VCo2NiSi2 (P21/m)

The starting structure is that of VCoSi (Pnma), with 1/2 of the V replaced by Ni in one ordered arrangement.

How was it computed?
The geometry is from PBEsol (Quantum ESPRESSO, 45 Ry cutoff) under symmetry constraints. Single-point runs followed with r2SCAN (GPAW). Values from the machine-learned potential MACE-MPA-0 follow a separate relaxation.

Computing times, on virtual CPUs of a shared server
Method | k-points | One run
PBEsol (Quantum ESPRESSO) | 6×9×5 | 6.3 min on 8 CPUs
r2SCAN (GPAW) | 6×9×5 | not given
MACE-MPA-0 | n/a | under 1 s on 1 CPU
One run is the wall time to compute the 12-atom cell from scratch, at fixed geometry with those k-points, plus any analysis of its bands, orbitals and charges, which differs between methods.

The density of states is a broadened average over interpolated bands, and can be 20% or more from the value at the Fermi level itself. The properties listed below are for a state with no moment on Co or Ni.

Where are the atoms?
{"space_group": "P21/m (No. 11)", "abc_angstrom": [5.53, 3.54, 6.866], "angles": [90, 90.13, 90], "sites": [["Si", "2e", 0.2652, 0.25, 0.6135], ["Si", "2e", 0.2719, 0.75, 0.1313], ["V", "2e", 0.9628, 0.25, 0.1848], ["Co", "2e", 0.6615, 0.75, 0.064], ["Co", "2e", 0.1448, 0.75, 0.4396], ["Ni", "2e", 0.4643, 0.25, 0.3114]]}

What is known of its stability?
At 0 K, MACE-MPA-0 finds no imaginary vibration in a supercell of 48 atoms.

What does the calculation predict?
Method | Formation energy (eV/atom) | Volume per atom (Å³) | Bulk modulus (GPa) | Density of states within 0.4 eV of E_F (states/eV per atom)
PBEsol | −0.551 | 11.20 | n/a | 0.86
MACE-MPA-0 | −0.524 | 11.50 | 195 | n/a
r2SCAN | n/a | n/a | n/a | 0.77

It has no band gap in PBEsol, and the states at the Fermi level are mainly Co d and V d.